Monoclinic CGe2Pb2Si3 from first principles

CGe2Pb2Si3 was modelled from SnGe2Si5 (I-42m; itself made from Si by substitution) by replacing Sn by C, then replacing 40% of the Si by Pb in an ordered pattern.

How was it computed?
Our DFT code relaxed the cell in r2SCAN, with our DFT code's soft PAW datasets, plane waves to 500 eV, Gaussian smearing of 0.1 eV. A copy was also relaxed with PBEsol (our DFT code), the machine-learned potential PET-MAD-S 1.6 and the hybrid HSE06 (our DFT code).

Computing times, on virtual CPUs of a shared AMD EPYC server
Method | k-points | One run
r2SCAN (our DFT code) | 9×9×9 | 3.9 min on 1 CPU
PBEsol (our DFT code) | 9×9×9 | 2.3 min on 1 CPU
TPSS (VASP) | 9×9×9 | not given
HLE17 (VASP) | 9×9×9 | not given
HSE06 (our DFT code) | 9×9×9 | 77 s on 16 CPUs
PET-MAD-S 1.6 | n/a | under 1 s on 1 CPU
One run is the wall time to compute the 8-atom cell from scratch, at fixed geometry with those k-points, plus any analysis of its bands, orbitals and charges, which differs between methods.

The formation energy's elemental references include diamond-cubic C. HSE06 tends to make a metal's bands too wide and its moments too large, so a GGA is often nearer to measurement. The density of states is a broadened average over interpolated bands, and can be 20% or more from the value at the Fermi level itself.

Where are the atoms?
data_CGe2Pb2Si3
_symmetry_space_group_name_H-M 'C2'
_symmetry_Int_Tables_number 5
_cell_length_a 12.22
_cell_length_b 5.651
_cell_length_c 5.652
_cell_angle_alpha 90
_cell_angle_beta 116.09
_cell_angle_gamma 90
loop_
_atom_site_label
_atom_site_fract_x
_atom_site_fract_y
_atom_site_fract_z
Pb1 0.1206 0.2818 0.845
Si1 0.1051 0.7195 0.3915
Si2 0 0.9518 0
Ge1 0.2505 0.4944 0.3111
C1 0 0.5567 0.5

What does the calculation predict?
Property | r2SCAN | PBEsol | PET-MAD-S 1.6 | HSE06
Formation energy (eV/atom) | 0.370 | 0.393 | 0.386 | 0.418
Volume per atom (Å³) | 21.91 | 21.71 | 21.94 | 21.70
Bulk modulus (GPa) | n/a | n/a | 75 | n/a
Density of states within 0.4 eV of E_F (states/eV per atom) | 0.08 | 0.13 | n/a | n/a

It has no band gap in r2SCAN.

What is known of its stability?
At 0 K, r2SCAN finds no imaginary vibration at the zone centre. In r2SCAN it is unstable against its elements.